Magnetic moments of HoNi3Ge7 (R-3c)

The starting structure is that of EuRh3Ge7 (R-3c), with Eu replaced by Ho, and Rh replaced by Ni.

VASP relaxed the atoms and the lattice in PBE, with PBE PAW potentials (Ni_pv, Ge_d, Ho_3), a 520 eV cutoff, Gaussian smearing of 0.1 eV and 4×4×4 k-points along the computed cell's own vectors. The spins are collinear and spin–orbit coupling is left out, so no moment has an orbital part. An atom's moment is the part within a sphere round it, so the atoms' moments needn't add up to the cell's.

Computing times, on virtual CPUs of a shared server
Method | k-points | Work | Runs | Total CPU time
PBE (VASP) | 4×4×4 | 1 cell of 22 atoms, relaxed | 4 | 5.3 h
A total includes any relaxation, mostly from another method's geometry, and further runs for band edges, spin states, other properties or references, whose cells and meshes can differ.

The 4f electrons of Ho are frozen in the core, as in Ho³⁺, so no computed moment includes theirs. By Hund's rules the free ion has 10 μB, from spin and orbit together, and a crystal's field can lower that. The PBE formation energy is against the pure elements, each relaxed by the same method, and has no fitted corrections. In a test on known compounds, such values lay typically 0.05 eV per atom from measured enthalpies, and over 0.18 in one case of ten. It doesn't show whether the crystal is stable against other compounds.

Property | Method and value
Net spin moment of the 22-atom cell, without the 4f electrons of Ho | PBE gives 0.00 μB
Formation energy | PBE gives −0.266 eV/atom
Volume | PBE gives 16.20 Å³ per atom

In PBE the state given has no atom with a moment of 0.1 μB or more, and no gap or one of under 0.1 eV. Its spins started with sizes of 1.5 μB on Ni. The crystal was first relaxed from a start with parallel spins, and two other patterns of signs were then tried at that geometry. Both ended with much the same moments as the first. An order that wasn't tried may lie lower. The relaxation kept the symmetry of the atoms and their starting spins. Any distortions of under 0.02 Å were then averaged out.

The crystal is trigonal, R-3c (No. 167, hexagonal axes), with a = 7.863 Å, c = 19.970 Å. These and the sites are of the conventional cell, and the computed one has 22 atoms.

Element | Site | Position | Spin moment in PBE, without the 4f electrons of Ho (μB)
Ni | 18e | 0, 0.3150, 1/4 | 0.00
Ge | 36f | 0.0146, 0.2165, 0.1352 | 0.00
Ge | 6a | 0, 0, 1/4 | 0.00
Ho | 6b | 0, 0, 0 | 0.00